Relaxed structures: CdHgSSe

One point defect at a time was put into CdHgSSe: Cd vacancy; Hg vacancy; Se interstitial. The perfect cell has 36 atoms. Its lattice was held, and the atoms relaxed.

A neutral Cd vacancy in CdHgSSe (P3m1), 36-atom cell, relaxed in LDA (Quantum ESPRESSO):
{"group": "R3m", "cell": {"a": 12.544, "c": 20.547}, "sites": [["Cd", "3a", 0, 0, 0.2281], ["Cd", "3a", 0, 0, 0.5594], ["Cd", "18c", 0.0014, 0.3381, 0.5612], ["Hg", "9b", 0.1032, 0.2064, 0.7193], ["Hg", "9b", 0.106, 0.553, 0.0537], ["Hg", "9b", 0.1093, 0.2187, 0.0419], ["S", "9b", 0.1068, 0.2136, 0.9235], ["S", "9b", 0.1104, 0.5552, 0.9302], ["S", "9b", 0.111, 0.5555, 0.2632], ["Se", "3a", 0, 0, 0.0989], ["Se", "3a", 0, 0, 0.4311], ["Se", "3a", 0, 0, 0.7815], ["Se", "18c", 0.0047, 0.3369, 0.7649]]}

A neutral Hg vacancy in CdHgSSe (P3m1), 36-atom cell, relaxed in LDA (Quantum ESPRESSO):
{"group": "R3m", "cell": {"a": 12.544, "c": 20.547}, "sites": [["Cd", "9b", 0.2128, 0.1064, 0.0043], ["Cd", "9b", 0.2214, 0.4428, 0.9995], ["Cd", "9b", 0.2217, 0.4433, 0.3392], ["Hg", "3a", 0, 0, 0.493], ["Hg", "3a", 0, 0, 0.8318], ["Hg", "18c", 0.0144, 0.3427, 0.8312], ["S", "3a", 0, 0, 0.0469], ["S", "3a", 0, 0, 0.3724], ["S", "3a", 0, 0, 0.7077], ["S", "18c", 0.0004, 0.3319, 0.0403], ["Se", "9b", 0.1899, 0.0949, 0.206], ["Se", "9b", 0.2201, 0.4402, 0.5413], ["Se", "9b", 0.2221, 0.111, 0.5435]]}

A neutral Se interstitial in CdHgSSe (P3m1), 36-atom cell, relaxed in LDA (Quantum ESPRESSO):
37
Lattice="6.2719 -3.6211 6.8491 0 -7.2421 -6.8491 6.2719 3.6211 -6.8491" pbc="T T T"
S 6.175 -3.552 -12.827
Hg 6.339 -3.487 -10.309
Se 4.276 -4.81 -9.383
Se 8.486 -4.677 -9.389
Se 6.199 -1.083 -9.358
Cd 4.153 -4.826 -6.784
Cd 8.361 -4.79 -6.777
Cd 6.16 -1.099 -6.764
S 6.235 -3.559 -6.153
S 4.091 -7.249 -6.091
S 2.055 -3.587 -6.125
S 8.279 -7.2 -6.022
S 10.408 -3.567 -5.984
S 4.039 0.034 -6.016
S 8.116 0.107 -5.754
Hg 4.542 -7.641 -3.716
Hg 6.248 -3.573 -3.712
Hg 2.108 -3.52 -3.703
Hg 8.423 -7.271 -3.497
Hg 10.392 -3.552 -3.492
Hg 4.087 0.061 -3.525
Hg 8.04 0.151 -3.207
Se 8.358 -4.848 -2.577
Se 6.508 -8.758 -2.491
Se 2.102 -1.254 -2.458
Se 6.08 -1.315 -2.472
Se 10.252 -1.165 -2.483
Se 5.298 -5.495 -2.262
Se 2.961 -5.202 -1.955
Cd 8.244 -4.781 0.004
Cd 6.175 -8.391 0.07
Cd 6.222 -1.226 0.131
Cd 10.39 -1.17 0.126
Cd 1.937 -1.209 0.157
Cd 3.949 -4.681 0.453
S 6.172 -3.63 0.874
Hg 6.197 -3.937 3.368
